Relaxed structures: TaNbRu4Ni2

In TaNbRu4Ni2, every Ni atom was replaced by Co, Cu, Ir or Pt. Each began in the structure of TaNbRu4Ni2, and the atoms and the lattice relaxed within its symmetry.

TaNbRu4Ni2 (I4/mmm), relaxed in r2SCAN (our DFT code):
{"group": "I4/mmm", "cell": {"a": 5.424, "c": 7.447}, "sites": [["Nb", "2a", 0, 0, 0], ["Ni", "4c", 0, 0.5, 0], ["Ru", "8f", 0.25, 0.25, 0.25], ["Ta", "2b", 0, 0, 0.5]]}

TaNbRu4Ni2 (I4/mmm), relaxed in PBEsol (our DFT code):
{"group": "I4/mmm", "cell": {"a": 5.388, "c": 7.442}, "sites": [["Nb", "2a", 0, 0, 0], ["Ni", "4c", 0, 0.5, 0], ["Ru", "8f", 0.25, 0.25, 0.25], ["Ta", "2b", 0, 0, 0.5]]}

TaNbRu4Ni2 (I4/mmm), relaxed in optB86b-vdW (VASP):
{"group": "I4/mmm", "cell": {"a": 5.42, "c": 7.502}, "sites": [["Nb", "2a", 0, 0, 0], ["Ni", "4c", 0, 0.5, 0], ["Ru", "8f", 0.25, 0.25, 0.25], ["Ta", "2b", 0, 0, 0.5]]}

TaNbRu4Ni2 (I4/mmm), relaxed in mBEEF (VASP):
{"group": "I4/mmm", "cell": {"a": 5.39, "c": 7.392}, "sites": [["Nb", "2a", 0, 0, 0], ["Ni", "4c", 0, 0.5, 0], ["Ru", "8f", 0.25, 0.25, 0.25], ["Ta", "2b", 0, 0, 0.5]]}

TaNbRu4Ni2 (I4/mmm), relaxed in HISS (our DFT code):
{"group": "I4/mmm", "cell": {"a": 5.392, "c": 7.358}, "sites": [["Nb", "2a", 0, 0, 0], ["Ni", "4c", 0, 0.5, 0], ["Ru", "8f", 0.25, 0.25, 0.25], ["Ta", "2b", 0, 0, 0.5]]}

TaNbRu4Ni2 (I4/mmm), relaxed in HSE06 (our DFT code):
{"group": "I4/mmm", "cell": {"a": 5.411, "c": 7.383}, "sites": [["Nb", "2a", 0, 0, 0], ["Ni", "4c", 0, 0.5, 0], ["Ru", "8f", 0.25, 0.25, 0.25], ["Ta", "2b", 0, 0, 0.5]]}

TaNbRu4Co2 (I4/mmm), relaxed in PBEsol (our DFT code):
{"group": "I4/mmm", "cell": {"a": 5.338, "c": 7.544}, "sites": [["Co", "4c", 0, 0.5, 0], ["Nb", "2a", 0, 0, 0], ["Ru", "8f", 0.25, 0.25, 0.25], ["Ta", "2b", 0, 0, 0.5]]}

TaNbRu4Cu2 (I4/mmm), relaxed in PBEsol (our DFT code):
{"group": "I4/mmm", "cell": {"a": 5.517, "c": 7.248}, "sites": [["Cu", "4c", 0, 0.5, 0], ["Nb", "2a", 0, 0, 0], ["Ru", "8f", 0.25, 0.25, 0.25], ["Ta", "2b", 0, 0, 0.5]]}

TaNbRu4Ir2 (I4/mmm), relaxed in PBEsol (our DFT code):
{"group": "I4/mmm", "cell": {"a": 5.464, "c": 7.716}, "sites": [["Ir", "4c", 0, 0.5, 0], ["Nb", "2a", 0, 0, 0], ["Ru", "8f", 0.25, 0.25, 0.25], ["Ta", "2b", 0, 0, 0.5]]}

TaNbRu4Pt2 (I4/mmm), relaxed in PBEsol (our DFT code):
{"group": "I4/mmm", "cell": {"a": 5.511, "c": 7.659}, "sites": [["Nb", "2a", 0, 0, 0], ["Pt", "4c", 0, 0.5, 0], ["Ru", "8f", 0.25, 0.25, 0.25], ["Ta", "2b", 0, 0, 0.5]]}

TaNbRu4Pt2 (I4/mmm), relaxed in optB86b-vdW (VASP):
{"group": "I4/mmm", "cell": {"a": 5.546, "c": 7.709}, "sites": [["Nb", "2a", 0, 0, 0], ["Pt", "4c", 0, 0.5, 0], ["Ru", "8f", 0.25, 0.25, 0.25], ["Ta", "2b", 0, 0, 0.5]]}

TaNbRu4Pt2 (I4/mmm), relaxed in mBEEF (VASP):
{"group": "I4/mmm", "cell": {"a": 5.485, "c": 7.64}, "sites": [["Nb", "2a", 0, 0, 0], ["Pt", "4c", 0, 0.5, 0], ["Ru", "8f", 0.25, 0.25, 0.25], ["Ta", "2b", 0, 0, 0.5]]}

TaNbRu4Pt2 (I4/mmm), relaxed in HISS (our DFT code):
{"group": "I4/mmm", "cell": {"a": 5.499, "c": 7.639}, "sites": [["Nb", "2a", 0, 0, 0], ["Pt", "4c", 0, 0.5, 0], ["Ru", "8f", 0.25, 0.25, 0.25], ["Ta", "2b", 0, 0, 0.5]]}

TaNbRu4Pt2 (I4/mmm), relaxed in HSE06 (our DFT code):
{"group": "I4/mmm", "cell": {"a": 5.514, "c": 7.66}, "sites": [["Nb", "2a", 0, 0, 0], ["Pt", "4c", 0, 0.5, 0], ["Ru", "8f", 0.25, 0.25, 0.25], ["Ta", "2b", 0, 0, 0.5]]}

TaNbRu4Ir2 (I4/mmm), held on the lattice of TaNbRu4Ni2, relaxed in r2SCAN (our DFT code):
{"group": "I4/mmm", "cell": {"a": 5.424, "c": 7.447}, "sites": [["Ir", "4c", 0, 0.5, 0], ["Nb", "2a", 0, 0, 0], ["Ru", "8f", 0.25, 0.25, 0.25], ["Ta", "2b", 0, 0, 0.5]]}

TaNbRu4Ir2 (I4/mmm), held on the lattice of TaNbRu4Ni2, relaxed in PBEsol (our DFT code):
{"group": "I4/mmm", "cell": {"a": 5.388, "c": 7.442}, "sites": [["Ir", "4c", 0, 0.5, 0], ["Nb", "2a", 0, 0, 0], ["Ru", "8f", 0.25, 0.25, 0.25], ["Ta", "2b", 0, 0, 0.5]]}
